Relaxed structures: CdSb2

The crystal structure of CdSb2 was changed from I4122 to P-3m1 or pyrite. The composition was held, and the atoms and the lattice relaxed within each structure's symmetry.

CdSb2 (I4122), relaxed in PBEsol (VASP):
{"group": "I4_122", "cell": {"a": 8.538, "c": 5.041}, "sites": [["Cd", "4a", 0, 0, 0], ["Sb", "8f", 0.0385, 0.25, 0.625]]}

CdSb2 (I4122), relaxed in MS-B86bl (VASP):
{"group": "I4_122", "cell": {"a": 8.655, "c": 5.081}, "sites": [["Cd", "4a", 0, 0, 0], ["Sb", "8f", 0.0414, 0.25, 0.625]]}

CdSb2 (I4122), relaxed in TPSS (VASP):
{"group": "I4_122", "cell": {"a": 8.691, "c": 5.084}, "sites": [["Cd", "4a", 0, 0, 0], ["Sb", "8f", 0.0415, 0.25, 0.625]]}

CdSb2 (I4122), relaxed in LDA (SIESTA):
{"group": "I4_122", "cell": {"a": 8.465, "c": 5.011}, "sites": [["Cd", "4a", 0, 0, 0], ["Sb", "8f", 0.0362, 0.25, 0.625]]}

CdSb2 (P-3m1), relaxed in PBEsol (VASP):
{"group": "P-3m1", "cell": {"a": 4.137, "c": 5.488}, "sites": [["Cd", "1a", 0, 0, 0], ["Sb", "2d", "1/3", "2/3", 0.3362]]}

CdSb2 (P-3m1), relaxed in LDA (SIESTA):
{"group": "P-3m1", "cell": {"a": 4.148, "c": 5.362}, "sites": [["Cd", "1a", 0, 0, 0], ["Sb", "2d", "1/3", "2/3", 0.3309]]}

CdSb2 (Pa-3), unstable to distortion according to a learned potential, relaxed in PBEsol (VASP):
{"group": "Pa-3", "cell": {"a": 6.95}, "sites": [["Cd", "4a", 0, 0, 0], ["Sb", "8c", 0.1181, 0.6181, 0.8819]]}

CdSb2 (Pa-3), unstable to distortion according to a learned potential, relaxed in MS-B86bl (VASP):
{"group": "Pa-3", "cell": {"a": 6.994}, "sites": [["Cd", "4a", 0, 0, 0], ["Sb", "8c", 0.1178, 0.6178, 0.8822]]}

CdSb2 (Pa-3), unstable to distortion according to a learned potential, relaxed in TPSS (VASP):
{"group": "Pa-3", "cell": {"a": 7.032}, "sites": [["Cd", "4a", 0, 0, 0], ["Sb", "8c", 0.1171, 0.6171, 0.8829]]}

CdSb2 (Pa-3), unstable to distortion according to a learned potential, relaxed in LDA (SIESTA):
{"group": "Pa-3", "cell": {"a": 6.913}, "sites": [["Cd", "4a", 0, 0, 0], ["Sb", "8c", 0.119, 0.619, 0.881]]}
